Relaxed structures: PbTiO3

The amount of P in strained PbTiO3 was varied, by putting it in place of one O atom (next to 2 Ti) in cells of 40, 20 and 10 atoms. In each cell the atoms and the lattice normal to the strained plane relaxed.

P substituting for O (next to 2 Ti) in PbTiO3 (P4mm), under +2% of biaxial strain in the (001) plane, 4.17% P, spin-polarized, relaxed in PBEsol:
{"group": "Fmm2", "cell": {"a": 15.809, "b": 15.809, "c": 8.431}, "sites": [["O", "4a", 0, 0, 0.8892], ["O", "8b", 0.25, 0.25, 0.3761], ["O", "8c", 0, 0.1295, 0.6362], ["O", "8c", 0, 0.1366, 0.1127], ["O", "8c", 0, 0.2426, 0.8839], ["O", "8d", 0.2426, 0, 0.3778], ["O", "16e", 0.124, 0.1331, 0.3673], ["O", "16e", 0.1277, 0.1219, 0.8801], ["O", "16e", 0.2467, 0.1235, 0.6265], ["P", "4a", 0, 0, 0.3695], ["Pb", "8d", 0.1252, 0, 0.0674], ["Pb", "8d", 0.1302, 0, 0.58], ["Pb", "16e", 0.1279, 0.2499, 0.5617], ["Ti", "8c", 0, 0.1223, 0.8424], ["Ti", "8c", 0, 0.1445, 0.3197], ["Ti", "16e", 0.2486, 0.1248, 0.3363]]}

P substituting for O (next to 2 Ti) in PbTiO3 (P4mm), under +2% of biaxial strain in the (001) plane, 16.7% P, relaxed in PBEsol:
10
Lattice="-3.9522 -3.9522 -0.0755 3.9522 -3.9522 -0.0755 0 4.0523 5.0502" pbc="T T T"
Pb 0.017 0.178 0.428
Pb 0.017 -4.042 0.749
O 0.017 -1.907 2.104
O -1.813 -3.959 2.493
O 1.847 -3.959 2.493
P 0.017 1.618 2.735
Ti -1.659 -1.772 2.977
Ti 1.692 -1.772 2.977
O -1.483 -1.855 4.717
O 1.517 -1.855 4.717
